Relaxed structures: NbPt4Se8Te2

Hydrostatic pressure was applied to NbPt4Se8Te2. The atoms and the lattice relaxed at each pressure.

NbPt4Se8Te2 (P3m1), relaxed in r2SCAN+D3(BJ):
{"group": "P3m1", "cell": {"a": 3.732, "c": 27.895}, "sites": [["Nb", "1a", 0, 0, 0.0083], ["Pt", "1a", 0, 0, 0.2091], ["Pt", "1a", 0, 0, 0.3962], ["Pt", "1a", 0, 0, 0.604], ["Pt", "1a", 0, 0, 0.7879], ["Se", "1b", "1/3", "2/3", 0.0624], ["Se", "1b", "1/3", "2/3", 0.2553], ["Se", "1b", "1/3", "2/3", 0.4427], ["Se", "1b", "1/3", "2/3", 0.6519], ["Se", "1b", "1/3", "2/3", 0.8345], ["Se", "1c", "2/3", "1/3", 0.1626], ["Se", "1c", "2/3", "1/3", 0.3498], ["Se", "1c", "2/3", "1/3", 0.7417], ["Te", "1c", "2/3", "1/3", 0.5506], ["Te", "1c", "2/3", "1/3", 0.9429]]}

NbPt4Se8Te2 (P3m1), relaxed in HSE06+D3(BJ) (doubtful: it relaxed to a cell whose proportions differ from the given one's by over 8%):
{"group": "P3m1", "cell": {"a": 3.71, "c": 25.621}, "sites": [["Nb", "1a", 0, 0, 0.007], ["Pt", "1a", 0, 0, 0.2121], ["Pt", "1a", 0, 0, 0.399], ["Pt", "1a", 0, 0, 0.6005], ["Pt", "1a", 0, 0, 0.7872], ["Se", "1b", "1/3", "2/3", 0.0657], ["Se", "1b", "1/3", "2/3", 0.2613], ["Se", "1b", "1/3", "2/3", 0.4484], ["Se", "1b", "1/3", "2/3", 0.6516], ["Se", "1b", "1/3", "2/3", 0.8369], ["Se", "1c", "2/3", "1/3", 0.1622], ["Se", "1c", "2/3", "1/3", 0.3492], ["Se", "1c", "2/3", "1/3", 0.7378], ["Te", "1c", "2/3", "1/3", 0.5438], ["Te", "1c", "2/3", "1/3", 0.9371]]}

NbPt4Se8Te2 (P3m1), at 0.5 GPa, relaxed in r2SCAN+D3(BJ):
{"group": "P3m1", "cell": {"a": 3.732, "c": 27.449}, "sites": [["Nb", "1a", 0, 0, 0.0081], ["Pt", "1a", 0, 0, 0.2097], ["Pt", "1a", 0, 0, 0.3968], ["Pt", "1a", 0, 0, 0.6034], ["Pt", "1a", 0, 0, 0.7877], ["Se", "1b", "1/3", "2/3", 0.063], ["Se", "1b", "1/3", "2/3", 0.2565], ["Se", "1b", "1/3", "2/3", 0.444], ["Se", "1b", "1/3", "2/3", 0.652], ["Se", "1b", "1/3", "2/3", 0.835], ["Se", "1c", "2/3", "1/3", 0.1624], ["Se", "1c", "2/3", "1/3", 0.3496], ["Se", "1c", "2/3", "1/3", 0.7408], ["Te", "1c", "2/3", "1/3", 0.5493], ["Te", "1c", "2/3", "1/3", 0.9418]]}

NbPt4Se8Te2 (P3m1), at 0.5 GPa, relaxed in rVV10:
{"group": "P3m1", "cell": {"a": 3.819, "c": 27.296}, "sites": [["Nb", "1a", 0, 0, 0.0079], ["Pt", "1a", 0, 0, 0.2103], ["Pt", "1a", 0, 0, 0.3978], ["Pt", "1a", 0, 0, 0.6014], ["Pt", "1a", 0, 0, 0.7884], ["Se", "1b", "1/3", "2/3", 0.0635], ["Se", "1b", "1/3", "2/3", 0.2583], ["Se", "1b", "1/3", "2/3", 0.4461], ["Se", "1b", "1/3", "2/3", 0.6514], ["Se", "1b", "1/3", "2/3", 0.8367], ["Se", "1c", "2/3", "1/3", 0.1619], ["Se", "1c", "2/3", "1/3", 0.3493], ["Se", "1c", "2/3", "1/3", 0.7402], ["Te", "1c", "2/3", "1/3", 0.5462], ["Te", "1c", "2/3", "1/3", 0.9406]]}

NbPt4Se8Te2 (P3m1), at 0.5 GPa, relaxed in HSE06+D3(BJ):
{"group": "P3m1", "cell": {"a": 3.707, "c": 25.431}, "sites": [["Nb", "1a", 0, 0, 0.007], ["Pt", "1a", 0, 0, 0.2121], ["Pt", "1a", 0, 0, 0.3991], ["Pt", "1a", 0, 0, 0.6003], ["Pt", "1a", 0, 0, 0.7873], ["Se", "1b", "1/3", "2/3", 0.0661], ["Se", "1b", "1/3", "2/3", 0.2616], ["Se", "1b", "1/3", "2/3", 0.4488], ["Se", "1b", "1/3", "2/3", 0.6518], ["Se", "1b", "1/3", "2/3", 0.8373], ["Se", "1c", "2/3", "1/3", 0.162], ["Se", "1c", "2/3", "1/3", 0.3489], ["Se", "1c", "2/3", "1/3", 0.7376], ["Te", "1c", "2/3", "1/3", 0.5433], ["Te", "1c", "2/3", "1/3", 0.9367]]}

NbPt4Se8Te2 (P3m1), at 1 GPa, relaxed in r2SCAN+D3(BJ):
{"group": "P3m1", "cell": {"a": 3.731, "c": 27.077}, "sites": [["Nb", "1a", 0, 0, 0.0079], ["Pt", "1a", 0, 0, 0.2102], ["Pt", "1a", 0, 0, 0.3972], ["Pt", "1a", 0, 0, 0.6027], ["Pt", "1a", 0, 0, 0.7877], ["Se", "1b", "1/3", "2/3", 0.0635], ["Se", "1b", "1/3", "2/3", 0.2575], ["Se", "1b", "1/3", "2/3", 0.4449], ["Se", "1b", "1/3", "2/3", 0.6519], ["Se", "1b", "1/3", "2/3", 0.8355], ["Se", "1c", "2/3", "1/3", 0.1624], ["Se", "1c", "2/3", "1/3", 0.3495], ["Se", "1c", "2/3", "1/3", 0.7402], ["Te", "1c", "2/3", "1/3", 0.548], ["Te", "1c", "2/3", "1/3", 0.9408]]}

NbPt4Se8Te2 (P3m1), at 1 GPa, relaxed in rVV10:
{"group": "P3m1", "cell": {"a": 3.816, "c": 27.032}, "sites": [["Nb", "1a", 0, 0, 0.0079], ["Pt", "1a", 0, 0, 0.2103], ["Pt", "1a", 0, 0, 0.398], ["Pt", "1a", 0, 0, 0.6012], ["Pt", "1a", 0, 0, 0.7885], ["Se", "1b", "1/3", "2/3", 0.064], ["Se", "1b", "1/3", "2/3", 0.2588], ["Se", "1b", "1/3", "2/3", 0.4467], ["Se", "1b", "1/3", "2/3", 0.6516], ["Se", "1b", "1/3", "2/3", 0.8372], ["Se", "1c", "2/3", "1/3", 0.1615], ["Se", "1c", "2/3", "1/3", 0.349], ["Se", "1c", "2/3", "1/3", 0.7399], ["Te", "1c", "2/3", "1/3", 0.5454], ["Te", "1c", "2/3", "1/3", 0.94]]}

NbPt4Se8Te2 (P3m1), at 1 GPa, relaxed in HSE06+D3(BJ):
{"group": "P3m1", "cell": {"a": 3.705, "c": 25.266}, "sites": [["Nb", "1a", 0, 0, 0.007], ["Pt", "1a", 0, 0, 0.2121], ["Pt", "1a", 0, 0, 0.3991], ["Pt", "1a", 0, 0, 0.6002], ["Pt", "1a", 0, 0, 0.7875], ["Se", "1b", "1/3", "2/3", 0.0664], ["Se", "1b", "1/3", "2/3", 0.2619], ["Se", "1b", "1/3", "2/3", 0.4491], ["Se", "1b", "1/3", "2/3", 0.652], ["Se", "1b", "1/3", "2/3", 0.8377], ["Se", "1c", "2/3", "1/3", 0.1616], ["Se", "1c", "2/3", "1/3", 0.3487], ["Se", "1c", "2/3", "1/3", 0.7375], ["Te", "1c", "2/3", "1/3", 0.5429], ["Te", "1c", "2/3", "1/3", 0.9363]]}

NbPt4Se8Te2 (P3m1), at 2 GPa, relaxed in r2SCAN+D3(BJ):
{"group": "P3m1", "cell": {"a": 3.729, "c": 26.459}, "sites": [["Nb", "1a", 0, 0, 0.0077], ["Pt", "1a", 0, 0, 0.2111], ["Pt", "1a", 0, 0, 0.3981], ["Pt", "1a", 0, 0, 0.6014], ["Pt", "1a", 0, 0, 0.7876], ["Se", "1b", "1/3", "2/3", 0.0645], ["Se", "1b", "1/3", "2/3", 0.2593], ["Se", "1b", "1/3", "2/3", 0.4467], ["Se", "1b", "1/3", "2/3", 0.6517], ["Se", "1b", "1/3", "2/3", 0.8363], ["Se", "1c", "2/3", "1/3", 0.1623], ["Se", "1c", "2/3", "1/3", 0.3493], ["Se", "1c", "2/3", "1/3", 0.7391], ["Te", "1c", "2/3", "1/3", 0.5457], ["Te", "1c", "2/3", "1/3", 0.9394]]}

NbPt4Se8Te2 (P3m1), at 2 GPa, relaxed in rVV10:
{"group": "P3m1", "cell": {"a": 3.809, "c": 26.614}, "sites": [["Nb", "1a", 0, 0, 0.0077], ["Pt", "1a", 0, 0, 0.2104], ["Pt", "1a", 0, 0, 0.3982], ["Pt", "1a", 0, 0, 0.6008], ["Pt", "1a", 0, 0, 0.7888], ["Se", "1b", "1/3", "2/3", 0.0646], ["Se", "1b", "1/3", "2/3", 0.2595], ["Se", "1b", "1/3", "2/3", 0.4476], ["Se", "1b", "1/3", "2/3", 0.652], ["Se", "1b", "1/3", "2/3", 0.8382], ["Se", "1c", "2/3", "1/3", 0.1609], ["Se", "1c", "2/3", "1/3", 0.3485], ["Se", "1c", "2/3", "1/3", 0.7394], ["Te", "1c", "2/3", "1/3", 0.5443], ["Te", "1c", "2/3", "1/3", 0.939]]}

NbPt4Se8Te2 (P3m1), at 2 GPa, relaxed in HSE06+D3(BJ):
{"group": "P3m1", "cell": {"a": 3.699, "c": 24.988}, "sites": [["Nb", "1a", 0, 0, 0.007], ["Pt", "1a", 0, 0, 0.212], ["Pt", "1a", 0, 0, 0.3991], ["Pt", "1a", 0, 0, 0.6001], ["Pt", "1a", 0, 0, 0.7877], ["Se", "1b", "1/3", "2/3", 0.067], ["Se", "1b", "1/3", "2/3", 0.2622], ["Se", "1b", "1/3", "2/3", 0.4495], ["Se", "1b", "1/3", "2/3", 0.6524], ["Se", "1b", "1/3", "2/3", 0.8385], ["Se", "1c", "2/3", "1/3", 0.161], ["Se", "1c", "2/3", "1/3", 0.3482], ["Se", "1c", "2/3", "1/3", 0.7372], ["Te", "1c", "2/3", "1/3", 0.5422], ["Te", "1c", "2/3", "1/3", 0.9358]]}
